Tetragonal Lu4BiSbS4 from first principles

This crystal was modelled from Gd2BiO2 (I4/mmm) by making a 1 + 1 superlattice of Bi and Sb (100) planes, then replacing O by S, then replacing Gd by Lu.

We optimised the atoms and lattice with plane-wave PBEsol in our DFT code, keeping the symmetry. We then ran the hybrid HSE06 (our DFT code) on the result. For comparison we relaxed it with the machine-learned potential MACE-MPA-0.

Computing times, on virtual CPUs of a shared AMD EPYC server
Method | k-points | One run
PBEsol (our DFT code) | 8×8×3 | 51 s on 1 CPU
OFR2 (VASP) | 8×8×3 | not given
HSE06 (our DFT code) | 8×8×3 | 1.7 min on 8 CPUs
MACE-MPA-0 | n/a | under 1 s on 1 CPU
One run is the wall time to compute the 10-atom cell from scratch, at fixed geometry with those k-points, plus any analysis of its bands, orbitals and charges, which differs between methods.

A machine-learned potential finds that this structure, once disturbed, distorts and gains at least 225 meV per atom. The formation energy's elemental references include the S8 molecule. HSE06 tends to make a metal's bands too wide and its moments too large, so a GGA is often nearer to measurement. The density of states is a broadened average over interpolated bands, and can be 20% or more from the value at the Fermi level itself.

Method | Formation energy (eV/atom) | Volume per atom (Å³) | Density of states at E_F (states/eV per atom) | Highest phonon at Γ (cm⁻¹)
PBEsol | −1.218 | 24.70 | 0.52 | 340
HSE06 | n/a | n/a | 0.41 | n/a
MACE-MPA-0 | −1.168 | 26.09 | n/a | 298

It has no band gap in PBEsol. It has none in HSE06 either. With 10×10×4 k-points in place of 8×8×3, PBEsol gives a density of states at E_F of 0.58 states/eV per atom.

At 0 K, PBEsol finds it unstable, with imaginary vibration at the zone centre (down to 29i cm⁻¹).

data_Lu4BiSbS4
_symmetry_space_group_name_H-M 'P4/mmm'
_symmetry_Int_Tables_number 123
_cell_length_a 4.356
_cell_length_b 4.356
_cell_length_c 13.018
_cell_angle_alpha 90
_cell_angle_beta 90
_cell_angle_gamma 90
loop_
_atom_site_label
_atom_site_fract_x
_atom_site_fract_y
_atom_site_fract_z
S1 0 0.5 0.2486
Lu1 0 0 0.3549
Lu2 0.5 0.5 0.1409
Sb1 0 0 0
Bi1 0.5 0.5 0.5